Crystal record: InGa3P2Sb2 (Fmm2)

This crystal was derived from Ga2AsSb (P-4m2; itself made from GaSb by substitution) by replacing As by P, then replacing 25% of the Ga by In in an ordered pattern.

The geometry is from PBEsol (VASP, 450 eV cutoff) under symmetry constraints. Single-point runs followed with r2SCAN+D3(BJ) (VASP). Values from the machine-learned potential SevenNet-l3i5 follow a separate relaxation.

Computing times, on virtual CPUs of a shared server
Method | k-points | One run
PBEsol (VASP) | 5×5×5 | 2.6 min on 1 CPU
r2SCAN+D3(BJ) (VASP) | 5×5×5 | 6.4 min on 1 CPU
SevenNet-l3i5 | n/a | under 1 s on 1 CPU
One run is the wall time to compute the 8-atom cell from scratch, at fixed geometry with those k-points, plus any analysis of its bands, orbitals and charges, which differs between methods.

The formation energy's elemental references include orthorhombic P.

The crystal is orthorhombic (Fmm2). Its primitive cell in JSON:
{"lattice_angstrom": [[-4.1366, 4.167, 0.0], [-4.1366, -4.167, 0.0], [4.1366, 0.0, 5.894]], "species": ["In", "Ga", "Ga", "Ga", "P", "P", "Sb", "Sb"], "fractional": [[0.1374, 0.1374, 0.7748], [0.6402, 0.6402, 0.7803], [0.3622, 0.8622, 0.2245], [0.8622, 0.3622, 0.2245], [0.9919, 0.5163, 0.0082], [0.5163, 0.9919, 0.0082], [0.2577, 0.2577, 0.4898], [0.7321, 0.7321, 0.4898]]}

At 0 K, SevenNet-l3i5 finds no imaginary vibration in a supercell of 64 atoms. Its PBEsol energy of mixing from Ga2PSb and In2PSb in the P-4m2 structure is +9 meV/atom.

Property | PBEsol | SevenNet-l3i5 | r2SCAN+D3(BJ)
Band gap (eV) | 0.00 | n/a | 0.24
Formation energy (eV/atom) | −0.158 | −0.216 | n/a
Volume per atom (Å³) | 25.40 | 26.42 | n/a
Bulk modulus (GPa) | n/a | 54 | n/a

It has no band gap in PBEsol.